Crystal record: MnNi3Ti2O8 (R-3m)

This crystal was modelled from Fe2TiO4 (Fd-3m) by replacing Fe by Ni, then replacing 25% of the Ni by Mn in an ordered pattern.

Structure relaxed by PBEsol in the program VASP. Relaxed separately: the machine-learned potential SevenNet-0.

Computing times, on virtual CPUs of a shared server
Method | k-points | One run
PBEsol (VASP) | 7×7×7 | 2.5 min on 8 CPUs
SevenNet-0 | n/a | under 1 s on 1 CPU
One run is the wall time to compute the 14-atom cell from scratch, at fixed geometry with those k-points, plus any analysis of its bands, orbitals and charges, which differs between methods.

PBEsol often misses the gap of magnetic compounds like this one. The formation energy's elemental references include antiferromagnetic fcc Mn. Bulk MnNi3Ti2O8 was computed with parallel spins. At its relaxed geometry under PBEsol, one antiparallel start ends within 15 meV per magnetic atom, so the true order is left open.

The crystal is trigonal (R-3m). Its primitive cell in POSCAR format:
MnNi3Ti2O8
1.0
-0.0509 4.1402 4.1402
4.1402 -0.0509 4.1402
4.1402 4.1402 -0.0509
O Ti Mn Ni
8 2 1 3
Direct
0.3797 0.3797 0.3797
0.3827 0.875 0.875
0.375 0.375 0.8673
0.875 0.3827 0.875
0.8673 0.375 0.375
0.8703 0.8703 0.8703
0.375 0.8673 0.375
0.875 0.875 0.3827
0.2487 0.2487 0.2487
0.0013 0.0013 0.0013
0.625 0.625 0.625
0.125 0.625 0.625
0.625 0.625 0.125
0.625 0.125 0.625

At 0 K, SevenNet-0 finds no imaginary vibration at the zone centre. Its PBEsol energy of mixing from Ni2TiO4 and Mn2TiO4 in the Fd-3m structure is −4 meV/atom.

Property | PBEsol | SevenNet-0
Formation energy (eV/atom) | −1.818 | n/a
Spin moment per atom (μB) | 0.76 | n/a
Volume per atom (Å³) | 10.33 | 10.97
Bulk modulus (GPa) | n/a | 149

It has no band gap in PBEsol, and the states at the Fermi level are mainly Ni d and Mn d. Local-orbital LDA in the program CP2K has no result, as it failed a test of convergence.